Relaxed structures: SnGe

Biaxial strain was applied to SnGe in the (0001) plane. Positive strain is tensile. The atoms and the rest of the lattice relaxed, so that the only stress is the imposed one.

SnGe (R-3m), relaxed in GAM (VASP):
{"group": "R-3m", "cell": {"a": 4.495, "c": 22.207}, "sites": [["Ge", "6c", 0, 0, 0.1837], ["Sn", "6c", 0, 0, 0.3072]]}

SnGe (R-3m), -2% biaxial strain in the (0001) plane, relaxed in r2SCAN (VASP):
{"group": "R-3m", "cell": {"a": 4.247, "c": 21.739}, "sites": [["Ge", "6c", 0, 0, 0.1837], ["Sn", "6c", 0, 0, 0.3054]]}

SnGe (R-3m), -2% biaxial strain in the (0001) plane, relaxed in PBEsol (Quantum ESPRESSO):
{"group": "R-3m", "cell": {"a": 4.221, "c": 21.77}, "sites": [["Ge", "6c", 0, 0, 0.1835], ["Sn", "6c", 0, 0, 0.3048]]}

SnGe (R-3m), -2% biaxial strain in the (0001) plane, relaxed in GAM (VASP):
{"group": "R-3m", "cell": {"a": 4.405, "c": 22.424}, "sites": [["Ge", "6c", 0, 0, 0.184], ["Sn", "6c", 0, 0, 0.3062]]}

SnGe (R-3m), -1% biaxial strain in the (0001) plane, relaxed in r2SCAN (VASP):
{"group": "R-3m", "cell": {"a": 4.291, "c": 21.612}, "sites": [["Ge", "6c", 0, 0, 0.1835], ["Sn", "6c", 0, 0, 0.306]]}

SnGe (R-3m), -1% biaxial strain in the (0001) plane, relaxed in PBEsol (Quantum ESPRESSO):
{"group": "R-3m", "cell": {"a": 4.264, "c": 21.633}, "sites": [["Ge", "6c", 0, 0, 0.1833], ["Sn", "6c", 0, 0, 0.3054]]}

SnGe (R-3m), -1% biaxial strain in the (0001) plane, relaxed in GAM (VASP):
{"group": "R-3m", "cell": {"a": 4.45, "c": 22.313}, "sites": [["Ge", "6c", 0, 0, 0.1839], ["Sn", "6c", 0, 0, 0.3067]]}

SnGe (R-3m), +1% biaxial strain in the (0001) plane, relaxed in GAM (VASP):
{"group": "R-3m", "cell": {"a": 4.54, "c": 22.106}, "sites": [["Ge", "6c", 0, 0, 0.1836], ["Sn", "6c", 0, 0, 0.3077]]}

SnGe (R-3m), +2% biaxial strain in the (0001) plane, relaxed in GAM (VASP):
{"group": "R-3m", "cell": {"a": 4.585, "c": 22.011}, "sites": [["Ge", "6c", 0, 0, 0.1834], ["Sn", "6c", 0, 0, 0.3082]]}

SnGe (R-3m), +2% biaxial strain in the (0001) plane, other dimensions held, relaxed in r2SCAN (VASP):
{"group": "R-3m", "cell": {"a": 4.421, "c": 21.497}, "sites": [["Ge", "6c", 0, 0, 0.1833], ["Sn", "6c", 0, 0, 0.3075]]}

SnGe (R-3m), +2% biaxial strain in the (0001) plane, other dimensions held, relaxed in PBEsol (Quantum ESPRESSO):
{"group": "R-3m", "cell": {"a": 4.393, "c": 21.499}, "sites": [["Ge", "6c", 0, 0, 0.1829], ["Sn", "6c", 0, 0, 0.3069]]}

SnGe (R-3m), +2% biaxial strain in the (0001) plane, other dimensions held, relaxed in GAM (VASP):
{"group": "R-3m", "cell": {"a": 4.585, "c": 22.205}, "sites": [["Ge", "6c", 0, 0, 0.1836], ["Sn", "6c", 0, 0, 0.308]]}
